Relaxed structures from a DFT study of interstitial O in MoSi2 (P6222)

They can include metastable forms and reference structures, such as a clean host or a free molecule. Learned potentials proposed many of the starting structures, and made any amorphous part.

A periodic cell (Mo24OSi48, charge -2), relaxed in r2SCAN:
73
Lattice="0 -7.9397 -6.5772 0 -7.9397 6.5772 -9.1679 0 -6.5772" pbc="T T T"
Si -7.992 -8.501 -10.979
Mo -8.257 -5.918 -10.704
Mo -8.018 -9.945 -8.77
Si -5.713 -8.575 -8.802
Mo -5.72 -5.964 -8.759
Si -8.115 -7.326 -8.715
Si -7.998 -4.573 -8.732
Si -6.892 -13.223 -6.82
Mo -9.146 -11.936 -6.574
Si -6.849 -10.676 -6.557
Si -9.161 -9.273 -6.573
Si -4.582 -9.248 -6.613
Mo -6.864 -7.958 -6.577
Mo -2.273 -7.947 -6.586
Si -4.555 -6.653 -6.596
Si -6.878 -5.282 -6.579
Mo -9.149 -3.967 -6.571
Si -6.857 -2.671 -6.584
Si -9.144 -1.284 -6.568
Si -9.057 -14.571 -6.523
O -6.526 -13.505 -5.168
Si -5.733 -15.179 -4.458
Si -8.036 -11.276 -4.351
Si -3.341 -11.24 -4.43
Mo -5.715 -9.933 -4.397
Mo -1.126 -9.933 -4.389
Si -8.033 -8.614 -4.389
Si -3.445 -8.592 -4.395
Si -5.701 -7.302 -4.414
Si -1.147 -7.275 -4.362
Mo -8.014 -5.97 -4.41
Mo -3.439 -5.965 -4.416
Si -5.74 -4.613 -4.398
Si -7.998 -3.289 -4.408
Si -3.416 -3.328 -4.388
Mo -5.725 -1.993 -4.396
Si -5.531 -12.438 -4.257
Si -1.204 -4.638 -4.32
Si -8.032 -4.608 -2.279
Si -3.45 -15.246 -2.205
Mo -1.122 -13.911 -2.2
Si -3.388 -12.576 -2.195
Si -1.154 -11.268 -2.186
Mo -3.409 -9.955 -2.215
Mo -8.039 -9.939 -2.207
Si -5.657 -8.611 -2.235
Si -1.131 -8.616 -2.189
Si -8.049 -7.317 -2.213
Si -3.433 -7.295 -2.188
Mo -5.691 -5.967 -2.247
Si -3.404 -4.636 -2.198
Si -5.739 -3.305 -2.2
Si -1.166 -3.328 -2.183
Mo -3.42 -1.97 -2.221
Si -5.764 -11.237 -2.149
Mo -1.248 -5.991 -2.098
Mo -6.799 -8.039 -0.144
Mo -4.512 -3.914 -0.052
Si -2.27 -13.23 -0.001
Mo -4.567 -11.917 -0.003
Si -2.275 -10.624 0.005
Si -4.562 -9.266 -0.021
Mo -2.274 -7.989 0.029
Si -4.553 -6.683 -0.029
Si -0.004 -6.659 0.016
Si -2.311 -5.25 0.013
Si -2.262 -2.652 -0.03
Mo -1.145 -9.945 2.185
Si -3.471 -8.599 2.18
Si -1.117 -7.318 2.199
Mo -3.404 -5.963 2.187
Si -1.139 -4.635 2.189
Si -1.114 -8.604 4.391

A periodic cell (Mo24OSi48), relaxed in r2SCAN:
73
Lattice="0 -7.9397 -6.5772 0 -7.9397 6.5772 -9.1679 0 -6.5772" pbc="T T T"
Si -8.065 -8.59 -10.969
Mo -8.038 -9.927 -8.76
Si -5.714 -8.597 -8.757
Si -8.059 -7.294 -8.763
Mo -5.741 -5.946 -8.757
Si -8.007 -4.626 -8.756
Mo -4.587 -11.899 -6.577
Si -6.869 -10.607 -6.572
Si -4.601 -9.234 -6.571
Mo -6.875 -7.936 -6.576
Mo -2.304 -7.929 -6.552
Si -4.592 -6.649 -6.568
Si -6.887 -5.261 -6.575
Mo -4.597 -3.953 -6.568
Si -6.859 -13.194 -6.543
Si -6.858 -2.666 -6.541
Mo -8.025 -13.874 -4.357
Si -5.742 -12.555 -4.369
Si -8.007 -11.261 -4.367
Si -3.439 -11.241 -4.386
Mo -5.741 -9.913 -4.38
Mo -1.157 -9.924 -4.363
Si -8.044 -8.642 -4.447
Si -3.475 -8.584 -4.373
Si -5.722 -7.278 -4.369
Mo -8.027 -5.937 -4.404
Mo -3.446 -5.94 -4.386
Si -5.747 -4.61 -4.374
Si -1.192 -4.602 -4.364
Si -8.014 -3.32 -4.363
Si -3.441 -3.305 -4.366
Si -5.68 -15.236 -4.34
Si -1.154 -7.32 -4.325
Mo -5.715 -1.999 -4.349
Si -8.106 -7.333 -2.399
Mo -1.254 -13.844 -2.268
Si -3.471 -15.217 -2.194
Si -3.453 -12.54 -2.221
Si -1.195 -11.259 -2.193
Si -5.767 -11.247 -2.18
Mo -8.023 -9.932 -2.181
Mo -3.454 -9.916 -2.189
Si -5.752 -8.572 -2.17
Si -1.135 -8.6 -2.168
Si -3.472 -7.286 -2.18
Mo -5.721 -5.962 -2.18
Mo -1.156 -5.953 -2.184
Si -8.018 -4.645 -2.162
Si -3.416 -4.615 -2.185
Si -5.769 -3.331 -2.178
Si -1.172 -3.304 -2.179
Mo -3.435 -1.973 -2.169
O -8.297 -7.134 -0.735
Si -2.394 -13.149 -0.049
Mo -0.014 -11.883 0.028
Si -2.287 -10.591 0.01
Si -4.555 -9.263 0.008
Si -0.024 -9.232 -0.008
Mo -2.283 -7.936 0.011
Si -4.559 -6.651 0.02
Si 0.001 -6.641 0.006
Si -2.304 -5.265 0.002
Mo -0.009 -3.973 0.015
Si -2.297 -2.667 0.012
Si -0.034 -1.387 0.02
Mo -6.732 -8.009 0.133
Si -0.296 -14.342 0.186
Mo -1.153 -9.911 2.197
Si -3.446 -8.586 2.208
Si -1.144 -7.287 2.203
Mo -3.47 -5.937 2.178
Si -1.195 -4.602 2.182
Si -1.127 -8.57 4.417

A periodic cell (Mo24OSi48, charge -1, atomic moments summing to 0.8 μB), relaxed in r2SCAN:
73
Lattice="0 -7.9397 -6.5772 0 -7.9397 6.5772 -9.1679 0 -6.5772" pbc="T T T"
Si -8.071 -8.597 -10.964
Mo -8.044 -9.916 -8.766
Si -5.71 -8.597 -8.755
Si -8.06 -7.294 -8.765
Mo -5.741 -5.946 -8.759
Si -8.009 -4.626 -8.758
Mo -4.584 -11.892 -6.565
Si -6.87 -10.603 -6.575
Si -4.598 -9.231 -6.571
Mo -6.877 -7.934 -6.578
Mo -2.305 -7.926 -6.555
Si -4.594 -6.646 -6.569
Si -6.886 -5.256 -6.575
Mo -4.601 -3.958 -6.569
Si -6.849 -13.196 -6.549
Si -6.855 -2.675 -6.532
Mo -8.026 -13.875 -4.357
Si -5.747 -12.555 -4.369
Si -8.007 -11.26 -4.371
Si -3.441 -11.241 -4.384
Mo -5.749 -9.909 -4.38
Mo -1.165 -9.925 -4.367
Si -8.044 -8.638 -4.443
Si -3.475 -8.583 -4.371
Si -5.721 -7.28 -4.373
Mo -8.03 -5.94 -4.409
Mo -3.435 -5.945 -4.39
Si -5.742 -4.608 -4.369
Si -1.188 -4.606 -4.368
Si -8.011 -3.32 -4.361
Si -3.438 -3.31 -4.366
Si -5.666 -15.246 -4.332
Si -1.151 -7.313 -4.336
Mo -5.689 -2.022 -4.325
Si -8.095 -7.326 -2.392
Mo -1.254 -13.84 -2.271
Si -3.467 -15.217 -2.196
Si -3.453 -12.539 -2.222
Si -1.198 -11.252 -2.198
Si -5.768 -11.242 -2.182
Mo -8.031 -9.93 -2.187
Mo -3.459 -9.909 -2.192
Si -1.139 -8.595 -2.174
Si -3.485 -7.284 -2.18
Mo -1.159 -5.952 -2.186
Mo -5.726 -5.928 -2.218
Si -8.016 -4.64 -2.163
Si -3.421 -4.614 -2.182
Si -5.772 -3.327 -2.172
Si -1.174 -3.305 -2.181
Mo -3.424 -1.972 -2.161
Si -5.766 -8.554 -2.143
O -8.27 -7.125 -0.736
Si -2.386 -13.15 -0.05
Mo -0.017 -11.881 0.026
Si -2.289 -10.592 0.003
Si -4.567 -9.266 0.013
Si -0.026 -9.231 -0.011
Mo -2.286 -7.94 0.007
Si -4.584 -6.655 0.016
Si -0.004 -6.642 0.003
Si -2.313 -5.267 -0.002
Mo -0.012 -3.974 0.016
Si -2.296 -2.671 0.012
Si -0.032 -1.39 0.026
Si -0.283 -14.344 0.169
Mo -6.725 -8.066 0.186
Mo -1.154 -9.913 2.194
Si -3.439 -8.594 2.209
Si -1.145 -7.288 2.204
Mo -3.47 -5.939 2.174
Si -1.198 -4.603 2.181
Si -1.121 -8.57 4.416

A periodic cell (Mo24OSi48), relaxed in r2SCAN:
73
Lattice="0 -7.9397 -6.5772 0 -7.9397 6.5772 -9.1679 0 -6.5772" pbc="T T T"
Si -8.042 -8.604 -10.986
Mo -8.027 -9.935 -8.777
Si -5.701 -8.607 -8.767
Si -8.047 -7.305 -8.778
Mo -5.726 -5.953 -8.771
Si -7.992 -4.634 -8.771
Si -6.84 -13.199 -6.552
Si -6.859 -10.612 -6.585
Si -4.591 -9.242 -6.583
Mo -6.866 -7.946 -6.586
Mo -2.307 -7.928 -6.566
Si -4.587 -6.655 -6.582
Si -9.155 -6.648 -6.591
Si -6.876 -5.268 -6.591
Si -6.853 -2.673 -6.55
Mo -8.012 -13.877 -4.366
Si -5.729 -12.561 -4.38
Si -7.994 -11.264 -4.382
Si -3.424 -11.25 -4.401
Mo -5.729 -9.922 -4.39
Mo -1.138 -9.931 -4.393
Si -8.034 -8.63 -4.436
Si -3.463 -8.59 -4.385
Si -5.717 -7.289 -4.382
Si -1.13 -7.325 -4.354
Mo -8.012 -5.945 -4.423
Mo -3.446 -5.947 -4.39
Si -5.734 -4.622 -4.387
Si -1.179 -4.613 -4.377
Si -8.003 -3.329 -4.378
Si -3.43 -3.314 -4.38
Mo -5.693 -2.015 -4.36
Si -5.654 -15.245 -4.342
Si -8.088 -7.305 -2.364
Mo -1.226 -13.851 -2.282
Si -3.46 -15.226 -2.206
Si -3.437 -12.544 -2.234
Si -5.754 -11.257 -2.193
Si -1.177 -11.262 -2.212
Mo -8.011 -9.94 -2.196
Mo -3.436 -9.923 -2.207
Si -5.744 -8.581 -2.181
Si -1.122 -8.607 -2.187
Si -3.463 -7.295 -2.194
Mo -5.74 -5.981 -2.188
Mo -1.144 -5.964 -2.205
Si -8.01 -4.661 -2.174
Si -3.402 -4.62 -2.195
Si -5.766 -3.343 -2.188
Si -1.162 -3.316 -2.193
Mo -3.422 -1.982 -2.181
O -8.363 -7.289 -0.671
Si -2.394 -13.163 -0.064
Mo -4.584 -11.9 -0.006
Mo -0.002 -11.891 0.015
Si -2.272 -10.6 -0.007
Si -4.532 -9.277 -0.006
Si -0.006 -9.235 -0.019
Mo -2.27 -7.946 -0.001
Si -4.541 -6.666 0.012
Si -2.291 -5.277 -0.014
Mo -4.578 -3.969 -0.011
Mo 0.001 -3.987 -0.005
Si -2.289 -2.681 -0.004
Si -0.031 -1.389 -0.019
Mo -6.701 -8.015 0.142
Si -0.298 -14.317 0.168
Mo -1.139 -9.925 2.179
Si -3.427 -8.597 2.196
Si -1.123 -7.295 2.187
Mo -3.445 -5.948 2.17
Si -1.176 -4.611 2.167
Si -1.125 -8.584 4.394

A periodic cell (Mo24OSi48, charge -1, atomic moments summing to 0.8 μB), relaxed in r2SCAN:
73
Lattice="0 -7.9397 -6.5772 0 -7.9397 6.5772 -9.1679 0 -6.5772" pbc="T T T"
Si -8.026 -8.592 -10.931
Mo -5.709 -5.959 -8.752
Mo -8.022 -9.923 -8.746
Si -5.699 -8.605 -8.745
Si -8.045 -7.307 -8.738
Si -7.989 -4.633 -8.736
Si -6.89 -13.22 -6.58
Mo -9.156 -11.933 -6.558
Si -6.859 -10.638 -6.584
Si -4.573 -9.25 -6.56
Mo -6.842 -7.972 -6.588
Si -4.567 -6.651 -6.56
Si -9.12 -6.616 -6.551
Si -6.807 -5.178 -6.636
Mo -9.15 -3.9 -6.593
Si -6.83 -2.633 -6.558
Si -9.162 -1.305 -6.55
Mo -2.288 -7.969 -6.513
Mo -7.878 -5.705 -4.581
Si -7.957 -8.947 -4.506
Si -5.695 -15.229 -4.357
Mo -8.011 -13.909 -4.357
Si -5.72 -12.578 -4.369
Si -3.382 -11.273 -4.369
Mo -5.702 -9.95 -4.382
Mo -1.129 -9.935 -4.351
Si -3.458 -8.594 -4.355
Si -5.708 -7.264 -4.406
Mo -3.441 -5.953 -4.359
Si -5.714 -4.565 -4.4
Si -1.162 -4.648 -4.361
Si -7.98 -3.265 -4.37
Si -3.419 -3.324 -4.363
Mo -5.696 -1.955 -4.372
Si -8.003 -11.375 -4.34
Si -1.119 -7.309 -4.347
O -8.563 -7.472 -3.884
Si -3.458 -15.241 -2.157
Si -3.411 -12.558 -2.177
Si -5.739 -11.253 -2.181
Si -1.166 -11.273 -2.172
Mo -7.991 -9.95 -2.156
Mo -3.419 -9.907 -2.17
Si -5.747 -8.578 -2.2
Si -1.12 -8.595 -2.168
Si -3.461 -7.297 -2.163
Mo -5.764 -5.985 -2.192
Mo -1.139 -5.975 -2.165
Si -8.035 -4.689 -2.23
Si -3.404 -4.628 -2.17
Si -5.766 -3.333 -2.189
Si -1.175 -3.344 -2.166
Mo -3.446 -2.001 -2.167
Mo -1.212 -13.901 -2.086
Si -8.09 -7.318 -2.096
Si -2.313 -13.205 0.035
Mo -4.543 -11.879 -0.001
Si -2.267 -10.614 0.023
Si -4.571 -9.222 0
Si -0.015 -9.241 0.007
Si -4.562 -6.627 0.022
Si -2.265 -5.255 0.037
Mo -4.573 -3.989 0.013
Si -2.264 -2.666 0.024
Si -0.001 -14.591 0.055
Mo -6.848 -7.929 0.052
Mo -2.247 -7.916 0.069
Mo -1.157 -9.996 2.225
Si -3.465 -8.611 2.216
Mo -3.436 -5.953 2.213
Si -1.078 -4.656 2.216
Si -1.203 -7.343 2.318
Si -1.142 -8.631 4.44

A periodic cell (Mo24OSi48, charge -2), relaxed in r2SCAN:
73
Lattice="0 -7.9397 -6.5772 0 -7.9397 6.5772 -9.1679 0 -6.5772" pbc="T T T"
Si -8.01 -8.613 -10.94
Mo -8.058 -10.001 -8.735
Si -5.685 -8.623 -8.75
Si -8.052 -7.354 -8.741
Mo -5.701 -5.98 -8.721
Si -7.97 -4.656 -8.732
Si -9.137 -14.438 -6.615
Si -4.551 -9.272 -6.572
Mo -6.853 -7.978 -6.562
Mo -2.277 -7.968 -6.574
Si -9.144 -6.679 -6.571
Si -4.583 -6.686 -6.568
Si -6.879 -5.29 -6.556
Mo -9.153 -3.991 -6.579
Mo -4.641 -3.962 -6.554
Si -6.891 -2.689 -6.553
Si -9.16 -1.276 -6.574
Si -6.818 -13.222 -6.538
Si -6.77 -10.641 -6.513
Si -9.137 -9.293 -6.524
Mo -8.832 -11.907 -6.283
Si -5.712 -15.246 -4.369
Si -5.666 -12.599 -4.363
Si -3.386 -11.276 -4.386
Mo -1.121 -9.94 -4.409
Si -8.017 -8.613 -4.365
Si -3.413 -8.595 -4.386
Si -5.691 -7.297 -4.378
Si -1.065 -7.3 -4.399
Mo -8.014 -5.984 -4.397
Mo -3.376 -5.958 -4.437
Si -5.759 -4.637 -4.368
Si -1.089 -4.639 -4.356
Si -3.408 -3.366 -4.37
Mo -5.753 -2.001 -4.363
Mo -7.923 -13.958 -4.292
Si -7.843 -11.271 -4.265
Mo -5.661 -9.921 -4.347
Si -8.018 -3.372 -4.343
Mo -1.197 -14.005 -2.338
Si -1.204 -11.335 -2.257
Si -3.461 -15.262 -2.202
Si -3.457 -12.6 -2.224
Si -5.742 -11.272 -2.173
Mo -7.997 -9.932 -2.174
Mo -3.431 -9.926 -2.223
Si -1.117 -8.673 -2.17
Si -5.706 -8.576 -2.197
Si -8.076 -7.295 -2.186
Si -3.437 -7.296 -2.207
Mo -5.694 -5.975 -2.207
Mo -1.138 -5.987 -2.185
Si -3.402 -4.654 -2.193
Si -5.774 -3.359 -2.168
Si -1.16 -3.349 -2.19
Mo -3.44 -2.022 -2.197
Si -8.116 -4.674 -2.058
O -1.568 -11.719 -0.446
Si -2.372 -13.287 -0.114
Si -4.673 -9.228 -0.026
Mo -2.286 -7.962 0.008
Mo -6.87 -7.934 0.001
Si -4.568 -6.651 -0.015
Si -2.282 -5.281 -0.013
Mo -4.525 -3.984 0.004
Si -2.259 -2.686 -0.012
Si -2.532 -10.42 0.138
Mo -3.456 -5.979 2.147
Mo -1.157 -9.92 2.239
Si -3.461 -8.612 2.206
Si -1.119 -7.353 2.174
Si -1.161 -4.66 2.152
Si -1.117 -8.625 4.386

A periodic cell (Mo24OSi48, charge -2), relaxed in r2SCAN:
73
Lattice="0 -7.9397 -6.5772 0 -7.9397 6.5772 -9.1679 0 -6.5772" pbc="T T T"
Si -8.046 -8.576 -10.953
Si -8.048 -7.287 -8.767
Mo -5.786 -5.984 -8.836
Si -8.025 -4.646 -8.764
Mo -8.057 -9.938 -8.741
Si -5.741 -8.549 -8.737
Si -6.901 -13.213 -6.59
Mo -4.586 -11.917 -6.565
Si -6.892 -10.613 -6.559
Si -4.592 -9.206 -6.565
Mo -2.289 -7.947 -6.613
Si -9.151 -6.653 -6.58
Si -4.55 -6.579 -6.592
Si -6.845 -5.263 -6.597
Si -6.831 -2.678 -6.599
Si -9.159 -1.309 -6.592
Mo -6.882 -7.943 -6.548
O -4.438 -4.454 -4.839
Si -5.742 -15.224 -4.394
Mo -8.046 -13.901 -4.422
Si -5.76 -12.57 -4.41
Si -8.028 -11.279 -4.386
Si -3.423 -11.255 -4.409
Mo -5.736 -9.935 -4.403
Mo -1.134 -9.931 -4.415
Si -8.04 -8.588 -4.385
Si -3.416 -8.606 -4.384
Si -5.66 -7.273 -4.395
Si -1.124 -7.315 -4.375
Mo -8.024 -5.955 -4.412
Si -1.205 -4.652 -4.4
Si -8.063 -3.24 -4.425
Si -3.452 -3.133 -4.325
Mo -5.789 -1.885 -4.289
Mo -3.326 -6.127 -4.234
Si -6.002 -4.494 -4.18
Si -3.371 -12.559 -2.286
Si -5.823 -11.27 -2.293
Mo -3.398 -9.92 -2.252
Si -3.49 -15.226 -2.194
Mo -1.125 -13.897 -2.216
Si -1.159 -11.255 -2.193
Mo -8.052 -9.928 -2.231
Si -5.694 -8.608 -2.196
Si -1.141 -8.615 -2.186
Si -8.04 -7.293 -2.196
Mo -5.752 -5.977 -2.165
Mo -1.112 -5.965 -2.151
Si -8.024 -4.623 -2.186
Si -3.393 -4.643 -2.16
Si -1.166 -3.329 -2.197
Mo -3.445 -1.984 -2.164
Si -3.447 -7.363 -2.137
Si -5.747 -3.283 -2.114
Mo -4.602 -11.908 -0.355
Si -0.01 -14.591 -0.007
Si -2.335 -13.253 -0.016
Mo -0.005 -11.913 0.016
Si -2.315 -10.649 -0.019
Si -4.621 -9.364 0.012
Si -0.023 -9.241 -0.003
Mo -6.876 -7.968 -0.008
Mo -2.297 -7.953 0.033
Si -4.58 -6.674 0.009
Si -2.293 -5.279 -0.002
Mo -0.005 -3.961 0.001
Si -2.275 -2.681 -0.011
Mo -1.172 -9.936 2.176
Si -3.516 -8.557 2.191
Si -1.137 -7.297 2.191
Mo -3.434 -5.95 2.18
Si -1.159 -4.626 2.179
Si -1.124 -8.595 4.381

A periodic cell (Mo24OSi48, charge -2), relaxed in r2SCAN:
73
Lattice="0 -7.9397 -6.5772 0 -7.9397 6.5772 -9.1679 0 -6.5772" pbc="T T T"
Si -8.021 -8.604 -10.929
Mo -8.025 -9.938 -8.754
Si -5.697 -8.614 -8.751
Mo -5.703 -5.959 -8.754
Si -8.045 -7.32 -8.741
Si -7.986 -4.623 -8.748
Si -6.786 -5.16 -6.665
Si -6.903 -13.213 -6.594
Si -6.866 -10.639 -6.586
Si -4.574 -9.26 -6.559
Mo -6.842 -7.991 -6.598
Si -4.571 -6.662 -6.56
Si -9.112 -6.62 -6.57
Mo -9.14 -3.893 -6.619
Si -6.83 -2.619 -6.568
Si -9.161 -1.308 -6.552
Mo -9.161 -11.927 -6.533
Mo -2.293 -7.991 -6.493
Mo -7.834 -5.707 -4.642
Si -7.966 -8.912 -4.498
Si -5.694 -15.226 -4.359
Si -5.721 -12.579 -4.375
Si -3.367 -11.284 -4.365
Mo -5.701 -9.949 -4.384
Si -3.461 -8.603 -4.35
Si -5.713 -7.266 -4.416
Mo -3.448 -5.955 -4.359
Si -5.703 -4.553 -4.412
Si -1.164 -4.643 -4.354
Si -7.97 -3.29 -4.388
Si -3.423 -3.321 -4.359
Mo -5.697 -1.95 -4.379
Mo -8.009 -13.911 -4.35
Si -7.997 -11.361 -4.344
Mo -1.118 -9.949 -4.346
Si -1.116 -7.319 -4.341
O -8.592 -7.431 -3.883
Si -8.081 -4.723 -2.286
Si -3.411 -12.564 -2.169
Si -1.167 -11.294 -2.161
Si -5.735 -11.245 -2.188
Mo -7.99 -9.935 -2.169
Mo -3.415 -9.903 -2.17
Si -5.757 -8.568 -2.206
Si -1.119 -8.605 -2.166
Si -3.459 -7.298 -2.162
Mo -5.771 -5.982 -2.197
Mo -1.141 -5.979 -2.17
Si -3.407 -4.634 -2.164
Si -5.777 -3.339 -2.195
Si -1.184 -3.341 -2.165
Mo -3.452 -2.006 -2.164
Si -3.461 -15.244 -2.149
Si -8.111 -7.297 -2.095
Mo -1.246 -13.91 -2.006
Mo -4.541 -11.857 -0.006
Si -2.268 -10.603 0.03
Si -0.012 -9.254 0.011
Si -4.571 -9.214 -0.004
Si -4.558 -6.621 0.021
Mo -4.571 -3.992 0.014
Si -2.258 -2.668 0.029
Si -0.003 -14.594 0.076
Si -2.33 -13.191 0.058
Mo -6.85 -7.922 0.05
Mo -2.241 -7.914 0.072
Si -2.249 -5.245 0.052
Mo -1.162 -9.989 2.236
Si -3.462 -8.61 2.218
Mo -3.429 -5.958 2.21
Si -1.209 -7.313 2.331
Si -1.004 -4.692 2.266
Si -1.151 -8.625 4.447

A periodic cell (Mo54OSi108, charge -2), relaxed in r2SCAN:
163
Lattice="0 0 13.1544 13.7519 0 0 6.876 11.9095 0" pbc="T T T"
Mo 11.468 0.004 0
Si 9.181 1.303 -0.001
Si 11.479 2.662 0.015
Mo 13.76 3.961 0.008
Si 16.059 5.213 0.031
Si 11.462 5.266 0.014
Si 13.767 6.627 0.006
Mo 16.053 7.938 0.003
Si 6.905 10.621 0.005
Si 16.06 10.61 0.003
Si 13.841 1.316 0.061
O 2.635 2.399 1.416
Si 3.434 0.711 2.115
Si 5.815 4.658 2.147
Si 8.045 0.651 2.192
Si 12.595 0.682 2.225
Mo 5.76 1.99 2.19
Mo 10.296 1.993 2.196
Si 8.013 3.323 2.186
Si 10.32 4.632 2.203
Si 14.874 4.639 2.245
Mo 3.442 5.963 2.197
Mo 8.032 5.971 2.193
Mo 12.597 5.962 2.204
Si 5.713 7.313 2.189
Si 10.293 7.312 2.19
Si 14.879 7.291 2.197
Si 8.044 8.624 2.179
Si 12.625 8.597 2.19
Si 17.215 8.605 2.185
Mo 10.321 9.924 2.184
Mo 14.896 9.929 2.189
Mo 19.476 9.935 2.189
Si 12.573 11.27 2.179
Si 17.171 11.271 2.199
Si 8.026 11.364 2.168
Si 12.53 3.322 2.27
Si 3.633 3.455 2.31
Mo 14.643 2.053 2.45
Si 10.311 11.291 4.347
Si 1.032 0.634 4.436
Si 5.702 0.653 4.374
Si 10.283 0.663 4.41
Mo 3.433 1.998 4.397
Mo 8.018 1.995 4.391
Si 5.753 3.336 4.38
Si 10.309 3.323 4.407
Si 14.901 3.386 4.431
Si 8.001 4.636 4.382
Si 12.552 4.628 4.412
Si 3.395 4.661 4.431
Mo 5.728 5.966 4.383
Mo 10.302 5.974 4.389
Mo 14.89 5.997 4.415
Si 8.036 7.31 4.376
Si 12.616 7.307 4.388
Si 17.204 7.314 4.385
Si 5.707 8.606 4.381
Si 10.285 8.613 4.375
Si 14.868 8.606 4.386
Mo 8.007 9.934 4.382
Mo 12.601 9.936 4.38
Mo 17.177 9.929 4.384
Si 14.912 11.267 4.382
Si 19.461 11.26 4.393
Mo 12.475 1.969 4.494
Mo 2.282 0.002 6.572
Mo 6.87 0.002 6.568
Si 4.58 1.308 6.562
Si 9.157 1.301 6.585
Si 13.719 1.299 6.598
Si 2.277 2.679 6.581
Si 6.871 2.68 6.572
Si 11.423 2.693 6.613
Mo 4.578 3.984 6.577
Mo 9.151 3.985 6.587
Mo 13.74 3.991 6.593
Si 6.871 5.281 6.573
Si 11.443 5.287 6.587
Si 16.032 5.293 6.597
Si 4.579 6.651 6.578
Si 9.159 6.652 6.573
Si 13.738 6.657 6.587
Mo 6.868 7.945 6.571
Mo 11.453 7.947 6.573
Mo 16.039 7.953 6.584
Si 9.158 9.249 6.564
Si 13.744 9.253 6.574
Si 18.325 9.253 6.582
Si 6.859 10.609 6.578
Si 11.446 10.619 6.556
Si 16.036 10.614 6.582
Mo 18.309 11.885 6.614
Si 3.463 0.641 8.748
Si 8.039 0.648 8.766
Si 12.62 0.64 8.78
Mo 5.742 1.984 8.752
Mo 10.311 1.988 8.781
Mo 14.892 1.983 8.757
Si 3.418 3.33 8.762
Si 8.001 3.32 8.766
Si 12.579 3.321 8.78
Si 5.756 4.625 8.761
Si 10.328 4.623 8.777
Si 14.917 4.635 8.761
Mo 8.028 5.957 8.762
Mo 12.603 5.96 8.778
Mo 17.189 5.963 8.769
Si 5.708 7.301 8.764
Si 10.294 7.288 8.766
Si 14.879 7.293 8.777
Si 8.041 8.584 8.757
Si 12.626 8.586 8.764
Si 17.212 8.593 8.772
Mo 10.32 9.922 8.755
Mo 14.899 9.924 8.771
Mo 19.476 9.924 8.771
Si 7.997 11.256 8.764
Si 12.59 11.254 8.753
Si 17.163 11.254 8.779
Si 1.121 0.629 10.943
Si 5.737 0.645 10.944
Mo 3.473 1.982 10.912
Si 5.778 3.324 10.937
Si 14.875 3.337 10.892
Mo 5.756 5.976 10.931
Si 8.046 7.292 10.95
Mo 8.002 9.891 10.924
Mo 12.627 9.914 10.945
Si 10.371 11.233 10.923
Si 10.304 0.647 10.968
Mo 8.036 1.984 10.954
Mo 12.618 1.984 10.963
Si 10.347 3.315 10.971
Si 3.433 4.629 10.961
Si 8.022 4.622 10.953
Si 12.586 4.622 10.98
Mo 14.907 5.946 10.966
Mo 10.322 5.954 10.962
Si 12.637 7.288 10.964
Si 17.221 7.293 10.964
Si 5.723 8.591 10.953
Si 10.298 8.582 10.954
Si 14.889 8.586 10.966
Mo 17.192 9.922 10.964
Si 14.932 11.256 10.96
Si 19.509 11.255 10.972
Si 2.272 2.665 12.927
Mo 9.238 11.821 13.013
Si 4.617 1.274 13.119
Si 6.892 2.68 13.137
Mo 4.669 4.024 13.089
Mo 9.182 3.976 13.149
Si 6.899 5.29 13.124
Si 4.597 6.637 13.14
Mo 6.885 7.943 13.15
Si 9.179 9.239 13.129
Si 11.484 10.595 13.133
Mo 13.776 11.908 13.142
Si 9.177 6.646 13.15
Mo 11.473 7.933 13.15
Si 13.762 9.239 13.152
Si 18.352 9.245 13.151
